Relaxed structures: Ni

A uniaxial stress strained pure Ni along [001]. Positive strain is tensile. The atoms and the rest of the lattice relaxed, so that the only stress is the imposed one.

Ni (Fm-3m), -0.8% uniaxial strain along [001], spin-polarized, relaxed in PBEsol (VASP):
{"group": "I4/mmm", "cell": {"a": 2.455, "c": 3.434}, "sites": [["Ni", "2a", 0, 0, 0]]}

Ni (Fm-3m), +0.8% uniaxial strain along [001], spin-polarized, relaxed in PBEsol (VASP):
{"group": "I4/mmm", "cell": {"a": 2.441, "c": 3.49}, "sites": [["Ni", "2a", 0, 0, 0]]}

Ni (Fm-3m), +1.6% uniaxial strain along [001], spin-polarized, relaxed in PBEsol (VASP):
{"group": "I4/mmm", "cell": {"a": 2.434, "c": 3.517}, "sites": [["Ni", "2a", 0, 0, 0]]}

Ni (Fm-3m), +1.6% uniaxial strain along [001], other dimensions held, spin-polarized, relaxed in PBEsol (VASP):
{"group": "I4/mmm", "cell": {"a": 2.448, "c": 3.517}, "sites": [["Ni", "2a", 0, 0, 0]]}
